Relaxed structures: NiPd

Films of NiPd with (110) faces were cut to different thicknesses. Each has the bulk's composition, and bare surfaces. Indices refer to the conventional cell of the ordered crystal (P4/mmm). On the cubic axes of the simpler crystal in which Pd and Ni aren't told apart, (110) is of the type {100}. The in-plane lattice was held at the bulk's, and all atoms relaxed.

NiPd (P4/mmm), spin-polarized, relaxed in PBE (VASP):
{"group": "P4/mmm", "cell": {"a": 2.708, "c": 3.609}, "sites": [["Ni", "1d", 0.5, 0.5, 0.5], ["Pd", "1a", 0, 0, 0]]}

The (110) surface of NiPd (P4/mmm), 5.8 Å film, spin-polarized, relaxed in PBE (VASP):
6
Lattice="3.6089 0 0 0 3.8301 0 0 0 16.8373" pbc="T T F"
Pd 0 1.915 6.473
Ni 1.804 0 6.652
Pd 0 0 8.419
Ni 1.804 1.915 8.419
Ni 1.804 0 10.185
Pd 0 1.915 10.364

The (110) surface of NiPd (P4/mmm), 7.7 Å film, spin-polarized, relaxed in PBE (VASP):
8
Lattice="3.6089 0 0 0 3.8301 0 0 0 18.756" pbc="T T F"
Pd 0 1.915 6.46
Ni 1.804 0 6.657
Pd 0 0 8.424
Ni 1.804 1.915 8.387
Pd 0 1.915 10.332
Ni 1.804 0 10.369
Ni 1.804 1.915 12.099
Pd 0 0 12.296

The (110) surface of NiPd (P4/mmm), 9.6 Å film, spin-polarized, relaxed in PBE (VASP):
10
Lattice="3.6089 0 0 0 3.8301 0 0 0 20.6747" pbc="T T F"
Pd 0 1.915 6.463
Ni 1.804 0 6.653
Pd 0 0 8.424
Ni 1.804 1.915 8.384
Ni 1.804 0 10.337
Pd 0 1.915 10.337
Pd 0 0 12.251
Ni 1.804 1.915 12.291
Ni 1.804 0 14.022
Pd 0 1.915 14.212

The (110) surface of NiPd (P4/mmm), 11.5 Å film, spin-polarized, relaxed in PBE (VASP):
12
Lattice="3.6089 0 0 0 3.8301 0 0 0 22.5933" pbc="T T F"
Pd 0 1.915 6.465
Ni 1.804 0 6.663
Pd 0 0 8.429
Ni 1.804 1.915 8.385
Ni 1.804 0 10.338
Pd 0 1.915 10.337
Pd 0 0 12.256
Ni 1.804 1.915 12.255
Ni 1.804 0 14.209
Pd 0 1.915 14.165
Ni 1.804 1.915 15.931
Pd 0 0 16.128
